Hexagonal Pb5Se4Te from first principles

Pb5Se4Te was derived from Hg5Se4Te (P3m1) by replacing Hg by Pb, then rearranging the Se and Te atoms into a pattern of space group P63/mmc.

Method
We optimised the atoms and lattice with plane-wave PBEsol in VASP, keeping the symmetry. We then ran G0W0@r2SCAN (VASP) on the result.

Computing times, on virtual CPUs of a shared Intel Xeon server
Method | k-points | One run
PBEsol (VASP) | 4×4×1 | 5.8 min on 2 CPUs
r2SCAN (VASP) | 4×4×1 | 7.8 min on 2 CPUs
HSE06 (VASP) | 3×3×1 | 6.8 min on 16 CPUs
G0W0@r2SCAN (VASP) | 3×3×1 | 22 min on 16 CPUs
One run is the wall time to compute the 20-atom cell from scratch, at fixed geometry with those k-points, plus any analysis of its bands, orbitals and charges, which differs between methods.

A machine-learned potential finds that this structure, once disturbed, distorts and gains at least 73 meV per atom. The G0W0@r2SCAN k-mesh misses a band edge, which was reached by a step of 0.32 eV along the PBEsol bands. Spin-orbit coupling is left out of the properties listed below, though the crystal holds Pb and Te.

Structure
The crystal is hexagonal (P63/mmc). Its primitive cell in extended XYZ format, in Å:
20
Lattice="0 4.5116 2.6048 0 -4.5116 2.6048 30.9293 0 0" pbc="T T T"
Se 2.686 0 0
Se 8.802 0 0
Se 15.035 0 0
Se 5.687 -1.504 2.605
Se 18.15 -1.504 2.605
Se 24.266 -1.504 2.605
Se 30.5 -1.504 2.605
Se 21.152 0 0
Te 11.919 -1.504 2.605
Te 27.383 0 0
Pb 30.593 0 0
Pb 5.744 0 0
Pb 11.919 0 0
Pb 18.093 0 0
Pb 24.173 0 0
Pb 2.628 -1.504 2.605
Pb 8.709 -1.504 2.605
Pb 15.129 -1.504 2.605
Pb 21.209 -1.504 2.605
Pb 27.383 -1.504 2.605

Properties
Property | Method and value
Band gap (eV) | PBEsol gives 0.81, G0W0@r2SCAN gives 1.32
Formation energy (eV/atom) | PBEsol gives −0.361
Volume per atom (Å³) | PBEsol gives 36.35

In PBEsol the gap is direct; the valence edge is mainly Te p and Pb s; the conduction edge is mainly Pb p. The tight-binding model GFN1-xTB disagrees on the volume per atom, giving 33.63 Å³.

Stability
At 0 K, the machine-learned potential PET-OMat-S finds a vibration that is very soft or unstable. In PBEsol another ordering, of space group P-3m1, lies 3 meV/atom lower.